Crystal record: MnAsO3 (R3m)

MnAsO3 was modelled from CoAsO3 (R3; itself made from BiNiO3 by substitution) by replacing Co by Mn.

How was it computed?
We optimised the atoms and lattice with plane-wave PBEsol in VASP, keeping the symmetry. For comparison we relaxed it with the machine-learned potential SevenNet-l3i5.

Computing times, on virtual CPUs of a shared server
Method | k-points | One run
PBEsol (VASP) | 7×7×7 | 3 min on 2 CPUs
SevenNet-l3i5 | n/a | under 1 s on 1 CPU
One run is the wall time to compute the 10-atom cell from scratch, at fixed geometry with those k-points, plus any analysis of its bands, orbitals and charges, which differs between methods.

The density of states is a broadened average over interpolated bands, and can be 20% or more from the value at the Fermi level itself. PBEsol often misses the gap of magnetic compounds like this one. The formation energy's elemental references include antiferromagnetic fcc Mn. Bulk MnAsO3 was computed with parallel spins. At its relaxed geometry under PBEsol, the lower of two antiparallel starts ends about 60 meV per magnetic atom higher, and no other order was tried.

Where are the atoms?
The crystal is trigonal (R3m). Its 10-atom cell in extended XYZ format, in Å:
10
Lattice="2.7345 -1.5788 -4.8236 -2.7345 -1.5788 -4.8236 0 3.1575 -4.8236" pbc="T T T"
O -1.474 0.851 -8.216
O 0 -1.702 -8.216
O 1.474 0.851 -8.216
O 0 1.456 -5.805
O 1.261 -0.728 -5.805
O -1.261 -0.728 -5.805
Mn 0 0 -7.287
Mn 0 0 -0.051
As 0 0 -4.651
As 0 0 -11.886

What is known of its stability?
At 0 K, SevenNet-l3i5 finds it unstable, with imaginary vibration at the zone centre (down to 245i cm⁻¹).

What does the calculation predict?
Property | PBEsol | SevenNet-l3i5
Formation energy (eV/atom) | −1.400 | n/a
Spin moment per atom (μB) | 0.80 | n/a
Volume per atom (Å³) | 12.49 | 13.49
Density of states within 0.4 eV of E_F (states/eV per atom) | 0.15 | n/a

It has no band gap in PBEsol, and the states at the Fermi level are mainly Mn d and O p.